Cubic TiAuCu2 from first principles

TiAuCu2 was built from AuCu (P4/mmm) by replacing 50% of the Au by Ti in an ordered pattern.

The geometry is from r2SCAN (VASP, 500 eV cutoff) under symmetry constraints. Single-point runs followed with the hybrid HSE06 (VASP) and RPA@r2SCAN (VASP). Values from the machine-learned potential PET-OMat-S follow a separate relaxation.

Computing times, on virtual CPUs of a shared AMD EPYC server
Method | k-points | One run
r2SCAN (VASP) | 10×10×10 | not given
r2SCAN (GPAW) | 10×10×10 | 2.8 min on 2 CPUs
r2SCAN (Quantum ESPRESSO) | 10×10×10 | not given
OFR2 (VASP) | 10×10×10 | not given
HSE06 (VASP) | 8×8×8 | not given
RPA@r2SCAN (VASP) | n/a | not given
PET-OMat-S | n/a | under 1 s on 1 CPU
PBEsol+DMFT (w2dynamics) | 16×16×16 | not given
One run is the wall time to compute the 4-atom cell from scratch, at fixed geometry with those k-points, plus any analysis of its bands, orbitals and charges, which differs between methods. HSE06 (VASP) takes its exact exchange from every second k-point along each axis. The RPA's time for a cell covers about twenty starts of its program, on the primitive cell and several k-meshes, which count as one run. DMFT's k-points and times are for primitive cells, which can have fewer atoms, and one run covers its bands and all the iterations of its loop.

The cell's proportions changed by 32% as it relaxed. A machine-learned potential finds that this structure, once disturbed, distorts and gains at least 36 meV per atom. The RPA's numerical error is about 5 meV per atom in a crystal with a clear gap and 15 in one without, or at times three times that, so it doesn't resolve smaller differences. HSE06 tends to make a metal's bands too wide and its moments too large, so a GGA is often nearer to measurement. The density of states is a broadened average over interpolated bands, and can be 20% or more from the value at the Fermi level itself.

Property | Method and value
Formation energy (eV/atom) | r2SCAN gives −0.196, RPA@r2SCAN gives −0.193, PET-OMat-S gives −0.189
Volume per atom (Å³) | r2SCAN gives 13.93, PET-OMat-S gives 14.21
Bulk modulus (GPa) | r2SCAN gives 168, PET-OMat-S gives 149
Density of states within 0.4 eV of E_F (states/eV per atom) | r2SCAN gives 0.59, HSE06 gives 0.48
Shear modulus (GPa) | r2SCAN gives 49, PET-OMat-S gives 37

It has no band gap in r2SCAN. It has none in HSE06 either. Dynamical mean-field theory (PBEsol+DMFT in w2dynamics; U = 3.7 eV and J = 0.57 eV on Ti d) describes the paramagnet at 600 K. Such results depend on U and J. The paramagnet is a Fermi liquid. It has a mass enhancement of 1.2 and no large unscreened d moment.

At 0 K, PBEsol in the program VASP finds no imaginary vibration at the zone centre, though PET-OMat-S finds it unstable, with imaginary vibration in a supercell of 32 atoms (down to 51i cm⁻¹).

The crystal is cubic (Fm-3m). Its primitive cell in extended XYZ format, in Å:
4
Lattice="-3.0313 3.0313 0 -3.0313 -3.0313 0 3.0313 0 3.0313" pbc="T T T"
Cu 0 0 0
Cu -3.031 0 0
Ti -1.516 -1.516 1.516
Au -1.516 1.516 1.516